Relaxed structures: In2AlSb3

One point defect at a time was put into In2AlSb3: In vacancy (site 2 of 2); Al interstitial; F interstitial. The perfect cell has 24 atoms. Its lattice was held, and the atoms relaxed.

In2AlSb3 (Pmmn), relaxed in LDA (CP2K):
{"group": "Pmmn", "origin": 2, "cell": {"a": 4.885, "b": 5.842, "c": 10.677}, "sites": [["Al", "2a", 0.25, 0.25, 0.4244], ["In", "2a", 0.25, 0.25, 0.0953], ["In", "2a", 0.25, 0.25, 0.7512], ["Sb", "2b", 0.25, 0.75, 0.0846], ["Sb", "2b", 0.25, 0.75, 0.4337], ["Sb", "2b", 0.25, 0.75, 0.7177]]}

A neutral In vacancy (site 2 of 2) in In2AlSb3 (Pmmn), 24-atom cell, relaxed in PBEsol (our DFT code):
23
Lattice="-5.0088 5.8556 0 -5.0088 -5.8556 0 5.0088 0 10.5215" pbc="T T T"
In -2.504 -2.928 0.876
In -2.504 2.928 0.876
Sb -7.625 0 1.203
Sb -2.393 0 1.203
Sb -5.009 -2.92 2.836
Sb -5.009 2.92 2.836
In -5.009 0 2.993
Al -2.504 -2.928 4.343
Al -2.504 2.928 4.343
Sb -7.722 0 4.363
Sb -2.296 0 4.363
Sb 0 -2.964 5.85
Sb 0 2.964 5.85
Al -5.009 0 6.112
Al 0 0 6.076
Sb -2.51 0 7.555
Sb 2.51 0 7.555
In -2.504 -2.928 7.779
In -2.504 2.928 7.779
Sb 0 -2.905 9.496
Sb 0 2.905 9.496
In -5.009 0 9.882
In 0 0 10.062

A neutral In vacancy (site 2 of 2) in In2AlSb3 (Pmmn), 24-atom cell, relaxed in LDA (CP2K):
23
Lattice="-4.8849 5.8418 0 -4.8849 -5.8418 0 4.8849 0 10.6774" pbc="T T T"
In -2.442 -2.921 0.899
In -2.442 2.921 0.899
Sb -7.443 0 1.226
Sb -2.327 0 1.226
Sb -4.885 -2.892 2.901
Sb -4.885 2.892 2.901
In -4.885 0 2.981
Al -2.442 -2.921 4.424
Sb -7.532 0 4.427
Sb -2.238 0 4.427
Al -2.442 2.921 4.424
Sb 0 -2.974 5.925
Sb 0 2.974 5.925
Al -4.885 0 6.135
Al 0 0 6.166
Sb -2.451 0 7.643
Sb 2.451 0 7.643
In -2.442 -2.921 7.92
In -2.442 2.921 7.92
Sb 0 -2.896 9.662
Sb 0 2.896 9.662
In -4.885 0 10.01
In 0 0 10.215

A neutral Al interstitial in In2AlSb3 (Pmmn), 24-atom cell, relaxed in PBEsol (our DFT code):
25
Lattice="-5.0088 5.8556 0 -5.0088 -5.8556 0 5.0088 0 10.5215" pbc="T T T"
In -2.544 -2.759 0.534
Sb -7.491 -0.032 0.749
Sb -2.473 0.098 0.674
In -2.445 2.955 1.134
In -4.856 -0.054 2.488
In -0.092 -0.06 2.484
Al -2.464 -4.163 2.88
Sb -4.99 -2.941 3.001
Sb -4.962 2.92 3.008
Al -2.491 2.813 4.436
Sb -2.476 0.018 4.498
Sb -7.482 -0.282 4.696
Al -2.452 -2.661 5.033
Al 0.041 -0.028 6.046
Sb -0.053 2.862 6.004
Sb 0.118 -2.991 6.054
Al -4.994 -0.021 6.053
Sb -2.474 -0.015 7.53
Sb 2.526 -0.014 7.693
In -2.432 2.909 7.937
In -2.544 -2.939 7.982
In -4.923 -0.018 9.384
In -0.036 -0.007 9.394
Sb -0.085 -2.948 9.594
Sb 0.108 2.91 9.729

A neutral Al interstitial in In2AlSb3 (Pmmn), 24-atom cell, relaxed in LDA (CP2K):
25
Lattice="-4.8849 5.8418 0 -4.8849 -5.8418 0 4.8849 0 10.6774" pbc="T T T"
In -2.469 -2.812 0.526
Sb -7.303 -0.05 0.838
Sb -2.416 0.033 0.774
In -2.389 2.905 0.98
In -4.71 -0.091 2.639
In -0.118 -0.096 2.633
Al -2.411 -4.159 2.917
Sb -4.944 -2.96 2.959
Sb -4.771 2.884 2.972
Al -2.422 2.855 4.497
Sb -2.412 0.063 4.647
Sb -7.299 -0.249 4.778
Al -2.399 -2.602 4.984
Sb 0.085 -2.978 6.087
Sb -0.025 2.862 6.053
Al -4.88 0.006 6.209
Al 0.049 0.003 6.209
Sb -2.417 -0.007 7.717
Sb 2.468 -0.021 7.821
In -2.47 -2.937 7.971
In -2.378 2.907 7.993
In -4.808 0.005 9.643
In -0.027 0.007 9.645
Sb -0.066 -2.924 9.663
Sb 0.098 2.918 9.773

A neutral F interstitial in In2AlSb3 (Pmmn), 24-atom cell, relaxed in PBEsol (our DFT code):
25
Lattice="-5.0088 5.8556 0 -5.0088 -5.8556 0 5.0088 0 10.5215" pbc="T T T"
In -2.482 -2.989 0.59
In -2.474 2.866 0.747
Sb -2.48 -0.099 0.926
Sb -7.489 -0.024 0.925
In -4.986 -0.059 2.733
In 0.024 -0.063 2.733
Sb -5.327 -2.989 2.856
Sb -4.627 2.867 2.855
F -2.467 -2.991 2.98
Al -2.474 2.872 4.477
Al -2.482 -2.982 4.709
Sb -7.489 -0.071 4.678
Sb -2.48 -0.048 4.677
Sb -0.016 -2.99 5.902
Sb 0.066 2.865 5.908
Al -4.984 -0.062 6.135
Al 0.024 -0.064 6.135
Sb -2.48 -0.062 7.643
Sb 2.529 -0.061 7.644
In -2.48 2.866 7.675
In -2.479 -2.989 7.852
Sb 0.021 -2.989 9.48
Sb 0.03 2.867 9.484
In -4.985 -0.061 9.637
In 0.024 -0.061 9.637
